Tetragonal YSi2VO8 from first principles

This crystal was built from InSi2VO8 (I-4m2; itself made from ZrSiO4 by substitution) by replacing In by Y.

Method
We optimised the atoms and lattice with plane-wave PBE in ABINIT, keeping the symmetry. We then ran the hybrid PBEsol0 (VASP) and mBJ (VASP) on the result. For comparison we relaxed it with the machine-learned potential SevenNet-l3i5.

Computing times, on virtual CPUs of a shared server
Method | k-points | One run
PBE (ABINIT) | 5×5×5 | 4 min on 16 CPUs
mBJ (VASP) | 5×5×5 | not given
PBEsol0 (VASP) | 3×3×3 | not given
SevenNet-l3i5 | n/a | 2.1 s on 1 CPU
One run is the wall time to compute the 12-atom cell from scratch, at fixed geometry with those k-points, plus any analysis of its bands, orbitals and charges, which differs between methods.

In PBE, the conduction edge lies off the points of symmetry and was only roughly located, which at times puts the electron mass 10% or more off. In PBE, the valence edge lies off the points of symmetry and was only roughly located, which at times puts the hole mass 10% or more off.

Structure
The crystal is tetragonal (I-4m2). Its primitive cell in extended XYZ format, in Å:
12
Lattice="3.3252 3.3252 -2.9583 -3.3252 -3.3252 -2.9583 -3.3252 3.3252 2.9583" pbc="T T T"
O -3.325 2.011 -1.007
O 1.143 3.325 -2.638
O -1.143 3.325 -2.638
O 0 1.314 -3.965
O -1.314 0 -1.951
O 0 4.468 -0.32
O 0 2.182 -0.32
O -2.011 3.325 1.007
Si 0 0 -2.958
Si 0 3.325 -1.479
V -3.325 0 -1.479
Y 0 0 0

Y has 8 O at 2.21 to 2.35 Å; V has 8 O at 2.07 to 2.13 Å; Si has 4 O at 1.63 to 1.66 Å.

Properties
Property | Method and value
Band gap (eV) | PBE gives 0.84, PBEsol0 gives 2.78, mBJ gives 1.48
Formation energy (eV/atom) | PBE gives −2.542
Volume per atom (Å³) | PBE gives 10.90, SevenNet-l3i5 gives 11.09
Harmonic-mean electron mass (m_e) | PBE gives 3.091
Harmonic-mean hole mass (m_e) | PBE gives 2.51, mBJ gives 3.24

In PBE the gap is nearly direct; the valence edge is mainly O p; the conduction edge is mainly V d.

Stability
At 0 K, SevenNet-l3i5 finds it unstable, with imaginary vibration at the zone centre (down to 261i cm⁻¹).